Relaxed structures: BaPdInSn

In BaPdInSn, every Pd atom was replaced by Cu, Zn or Rh. Each began in the structure of BaPdInSn, and the atoms and the lattice relaxed within its symmetry.

BaPdInSn (R3m), relaxed in PBEsol (our DFT code):
{"group": "R3m", "cell": {"a": 4.609, "c": 18.539}, "sites": [["Ba", "3a", 0, 0, 0.0002], ["In", "3a", 0, 0, 0.5439], ["Pd", "3a", 0, 0, 0.1767], ["Sn", "3a", 0, 0, 0.7937]]}

BaPdInSn (R3m), relaxed in AM05 (VASP):
{"group": "R3m", "cell": {"a": 4.612, "c": 18.622}, "sites": [["Ba", "3a", 0, 0, 0.0002], ["In", "3a", 0, 0, 0.5438], ["Pd", "3a", 0, 0, 0.1763], ["Sn", "3a", 0, 0, 0.7942]]}

BaPdInSn (R3m), relaxed in rev-vdW-DF2 (CP2K):
{"group": "R3m", "cell": {"a": 4.7, "c": 18.87}, "sites": [["Ba", "3a", 0, 0, 0.0007], ["In", "3a", 0, 0, 0.4557], ["Pd", "3a", 0, 0, 0.8207], ["Sn", "3a", 0, 0, 0.2084]]}

BaCuInSn (R3m), relaxed in PBEsol (our DFT code):
{"group": "R3m", "cell": {"a": 4.477, "c": 19.186}, "sites": [["Ba", "3a", 0, 0, 0.9985], ["Cu", "3a", 0, 0, 0.8236], ["In", "3a", 0, 0, 0.4555], ["Sn", "3a", 0, 0, 0.2078]]}

BaCuInSn (R3m), relaxed in AM05 (VASP):
{"group": "R3m", "cell": {"a": 4.49, "c": 19.235}, "sites": [["Ba", "3a", 0, 0, 0.9986], ["Cu", "3a", 0, 0, 0.8234], ["In", "3a", 0, 0, 0.4559], ["Sn", "3a", 0, 0, 0.2076]]}

BaCuInSn (R3m), relaxed in rev-vdW-DF2 (CP2K):
{"group": "R3m", "cell": {"a": 4.585, "c": 19.462}, "sites": [["Ba", "3a", 0, 0, 0.0002], ["Cu", "3a", 0, 0, 0.1796], ["In", "3a", 0, 0, 0.5444], ["Sn", "3a", 0, 0, 0.7903]]}

BaZnInSn (R3m), relaxed in PBEsol (our DFT code):
{"group": "R3m", "cell": {"a": 4.666, "c": 18.5}, "sites": [["Ba", "3a", 0, 0, 0.9943], ["In", "3a", 0, 0, 0.5185], ["Sn", "3a", 0, 0, 0.7821], ["Zn", "3a", 0, 0, 0.2196]]}

BaZnInSn (R3m), relaxed in AM05 (VASP):
{"group": "R3m", "cell": {"a": 4.685, "c": 18.538}, "sites": [["Ba", "3a", 0, 0, 0.006], ["In", "3a", 0, 0, 0.4799], ["Sn", "3a", 0, 0, 0.217], ["Zn", "3a", 0, 0, 0.7826]]}

BaZnInSn (R3m), relaxed in rev-vdW-DF2 (CP2K):
{"group": "R3m", "cell": {"a": 4.792, "c": 18.825}, "sites": [["Ba", "3a", 0, 0, 0.994], ["In", "3a", 0, 0, 0.5149], ["Sn", "3a", 0, 0, 0.7807], ["Zn", "3a", 0, 0, 0.2249]]}

BaRhInSn (R3m), relaxed in PBEsol (our DFT code):
{"group": "R3m", "cell": {"a": 4.631, "c": 17.771}, "sites": [["Ba", "3a", 0, 0, 0.9995], ["In", "3a", 0, 0, 0.4596], ["Rh", "3a", 0, 0, 0.8234], ["Sn", "3a", 0, 0, 0.203]]}

BaRhInSn (R3m), relaxed in AM05 (VASP):
{"group": "R3m", "cell": {"a": 4.63, "c": 17.853}, "sites": [["Ba", "3a", 0, 0, 0.0005], ["In", "3a", 0, 0, 0.5402], ["Rh", "3a", 0, 0, 0.1762], ["Sn", "3a", 0, 0, 0.7976]]}

BaRhInSn (R3m), relaxed in rev-vdW-DF2 (CP2K):
{"group": "R3m", "cell": {"a": 4.687, "c": 18.393}, "sites": [["Ba", "3a", 0, 0, 0.0016], ["In", "3a", 0, 0, 0.4585], ["Rh", "3a", 0, 0, 0.8196], ["Sn", "3a", 0, 0, 0.2058]]}

BaCuInSn (R3m), held on the lattice of BaPdInSn, relaxed in r2SCAN (our DFT code):
{"group": "R3m", "cell": {"a": 4.644, "c": 18.958}, "sites": [["Ba", "3a", 0, 0, 0.0021], ["Cu", "3a", 0, 0, 0.1774], ["In", "3a", 0, 0, 0.5415], ["Sn", "3a", 0, 0, 0.7934]]}

BaCuInSn (R3m), held on the lattice of BaPdInSn, relaxed in PBEsol (our DFT code):
{"group": "R3m", "cell": {"a": 4.609, "c": 18.539}, "sites": [["Ba", "3a", 0, 0, 0.9984], ["Cu", "3a", 0, 0, 0.8208], ["In", "3a", 0, 0, 0.4583], ["Sn", "3a", 0, 0, 0.208]]}

BaCuInSn (R3m), held on the lattice of BaPdInSn, relaxed in AM05 (VASP):
{"group": "R3m", "cell": {"a": 4.612, "c": 18.621}, "sites": [["Ba", "3a", 0, 0, 0.9985], ["Cu", "3a", 0, 0, 0.8208], ["In", "3a", 0, 0, 0.4584], ["Sn", "3a", 0, 0, 0.2078]]}

BaCuInSn (R3m), held on the lattice of BaPdInSn, relaxed in rev-vdW-DF2 (CP2K):
{"group": "R3m", "cell": {"a": 4.7, "c": 18.87}, "sites": [["Ba", "3a", 0, 0, 0], ["Cu", "3a", 0, 0, 0.1829], ["In", "3a", 0, 0, 0.5419], ["Sn", "3a", 0, 0, 0.7897]]}
